Relaxed structures: YFeF6

Films of YFeF6 with (100) faces were cut to different thicknesses. Each has the bulk's composition, and bare surfaces. Indices refer to the conventional cell of the ordered crystal (C2/m). The in-plane lattice was held at the bulk's, and all atoms relaxed.

The (100) surface of YFeF6 (C2/m), 5.2 Å film, spin-polarized, relaxed in PBEsol:
16
Lattice="5.155 0 0 0 8.4432 0 0 0 18.0232" pbc="T T F"
F 3.942 4.222 6.076
F 4.934 1.529 7.303
F 4.934 6.914 7.303
Y 4.86 4.222 7.808
Fe 4.13 0 7.948
F 1.836 4.222 8.313
F 2.663 1.173 8.552
F 2.663 7.27 8.552
F 4.1 3.048 9.471
F 4.1 5.395 9.471
F 4.927 0 9.71
Fe 2.632 4.222 10.075
Y 1.902 0 10.216
F 1.829 2.693 10.72
F 1.829 5.751 10.72
F 2.821 0 11.947

The (100) surface of YFeF6 (C2/m), 7.9 Å film, spin-polarized, relaxed in PBEsol:
24
Lattice="5.155 0 0 0 8.4432 0 0 0 20.6449" pbc="T T F"
F 0.301 4.222 6.126
F 3.698 1.408 6.804
F 3.698 7.036 6.804
Fe 3.157 0 7.747
Y 0.728 4.222 8.011
F 2.778 4.222 8.562
F 1.879 1.26 8.709
F 1.879 7.184 8.709
F 4.393 0 9.191
F 4.909 2.96 9.511
F 4.909 5.483 9.511
Y 1.072 0 10.322
Fe 3.649 4.222 10.322
F 2.389 2.96 11.134
F 2.389 5.483 11.134
F 2.906 0 11.454
F 0.264 1.26 11.936
F 0.264 7.184 11.936
F 4.521 4.222 12.083
Y 1.415 4.222 12.633
Fe 4.142 0 12.898
F 3.6 1.408 13.841
F 3.6 7.036 13.841
F 1.842 4.222 14.519

The (100) surface of YFeF6 (C2/m), 10.5 Å film, spin-polarized, relaxed in PBEsol:
32
Lattice="5.155 0 0 0 8.4432 0 0 0 23.2666" pbc="T T F"
F 5.073 4.222 5.741
F 4.282 1.439 7.044
F 4.282 7.005 7.044
Y 0.102 4.222 7.679
Fe 3.642 0 7.948
F 2.078 4.222 8.523
F 2.293 1.211 8.867
F 2.293 7.232 8.867
F 4.371 2.965 9.213
F 4.371 5.478 9.213
F 4.786 0 9.46
Fe 3.239 4.222 10.161
Y 1.521 0 10.482
F 2.183 2.962 11.163
F 2.183 5.481 11.163
F 4.572 4.222 11.553
F 3.263 0 11.713
F 0.497 1.259 12.103
F 0.497 7.184 12.103
Y 1.159 4.222 12.785
Fe 4.595 0 13.105
F 3.048 4.222 13.807
F 3.463 1.257 14.054
F 3.463 7.187 14.054
F 0.386 3.011 14.4
F 0.386 5.432 14.4
F 0.601 0 14.744
Fe 4.192 4.222 15.318
Y 2.578 0 15.587
F 3.553 2.783 16.223
F 3.553 5.66 16.223
F 2.761 0 17.526

The (100) surface of YFeF6 (C2/m), 13.1 Å film, spin-polarized, relaxed in PBEsol:
40
Lattice="5.155 0 0 0 8.4432 0 0 0 25.8883" pbc="T T F"
F 0.369 4.222 6.018
F 3.709 1.428 6.89
F 3.709 7.015 6.89
Fe 3.141 0 7.801
Y 0.588 4.222 7.946
F 1.816 1.259 8.751
F 2.53 4.222 8.781
F 1.816 7.184 8.751
F 4.289 0 9.313
F 4.728 2.941 9.375
F 4.728 5.502 9.375
Y 1.033 0 10.339
Fe 3.649 4.222 10.387
F 2.534 2.969 11.371
F 2.534 5.474 11.371
F 2.738 0 11.662
F 4.965 4.222 11.776
F 0.024 1.281 11.856
F 0.024 7.162 11.856
Fe 4.185 0 12.944
Y 1.608 4.222 12.944
F 3.191 1.281 14.033
F 3.191 7.162 14.033
F 3.405 4.222 14.112
F 0.477 0 14.226
F 0.681 2.969 14.517
F 0.681 5.474 14.517
Y 2.183 0 15.55
Fe 4.721 4.222 15.502
F 3.642 2.941 16.513
F 3.642 5.502 16.513
F 4.081 0 16.575
F 1.4 1.259 17.138
F 0.686 4.222 17.108
F 1.4 7.184 17.138
Y 2.627 4.222 17.943
Fe 0.074 0 18.088
F 4.661 1.428 18.998
F 4.661 7.015 18.998
F 2.847 4.222 19.87
